Relaxed structures: Ta3Ga2

The outermost plane of Ga on both faces of a (100) film of Ta3Ga2 was replaced by B, Cd or Pb. The film has 15 atoms in its cell. They relaxed, at the in-plane lattice that an earlier step gave it.

A (100) film of Ta3Ga2, about 10 Å thick, relaxed in PBEsol (GPAW):
15
Lattice="6.8563 0 0 0 3.4797 0 0 0 22.256" pbc="T T F"
Ga 0.752 0 6.571
Ta 5.378 1.74 6.726
Ta 3.441 0 7.708
Ga 6.04 0 8.585
Ta 1.237 1.74 8.794
Ta 4.654 1.74 9.954
Ga 2.555 0 10.242
Ta 0 0 11.128
Ga 4.302 0 12.014
Ta 2.202 1.74 12.302
Ta 5.619 1.74 13.462
Ga 0.816 0 13.671
Ta 3.415 0 14.548
Ta 1.478 1.74 15.53
Ga 6.104 0 15.685

A (100) film of Ta3Ga2, about 10 Å thick, with B for the outermost Ga, relaxed in PBEsol (GPAW):
15
Lattice="6.8563 0 0 0 3.4797 0 0 0 22.1137" pbc="T T F"
Ta 5.832 1.74 6.67
B 0.625 0 7.008
Ta 3.477 0 7.553
Ta 1.295 1.74 8.514
Ga 6.024 0 8.591
Ta 4.673 1.74 9.918
Ga 2.558 0 10.116
Ta 0 0 11.057
Ga 4.298 0 11.998
Ta 2.183 1.74 12.196
Ga 0.833 0 13.523
Ta 5.561 1.74 13.599
Ta 3.38 0 14.56
B 6.231 0 15.106
Ta 1.024 1.74 15.444

A (100) film of Ta3Ga2, about 10 Å thick, with Cd for the outermost Ga, relaxed in PBEsol (GPAW):
15
Lattice="6.8563 0 0 0 3.4797 0 0 0 22.1137" pbc="T T F"
Cd 0.783 0 6.223
Ta 5.183 1.74 6.655
Ta 3.407 0 7.675
Ga 6.048 0 8.461
Ta 1.223 1.74 8.785
Ta 4.646 1.74 9.864
Ga 2.553 0 10.199
Ta 0 0 11.057
Ga 4.303 0 11.914
Ta 2.21 1.74 12.25
Ta 5.633 1.74 13.329
Ga 0.808 0 13.652
Ta 3.45 0 14.439
Ta 1.673 1.74 15.458
Cd 6.073 0 15.89

A (100) film of Ta3Ga2, about 10 Å thick, with Pb for the outermost Ga, relaxed in PBEsol (GPAW):
15
Lattice="6.8563 0 0 0 3.4797 0 0 0 22.1137" pbc="T T F"
Pb 0.907 0 6.14
Ta 5.209 1.74 6.633
Ta 3.408 0 7.683
Ga 6.047 0 8.444
Ta 1.194 1.74 8.832
Ta 4.648 1.74 9.858
Ga 2.556 0 10.202
Ta 0 0 11.057
Ga 4.3 0 11.912
Ta 2.208 1.74 12.256
Ta 5.662 1.74 13.282
Ga 0.81 0 13.67
Ta 3.448 0 14.431
Ta 1.647 1.74 15.481
Pb 5.949 0 15.974
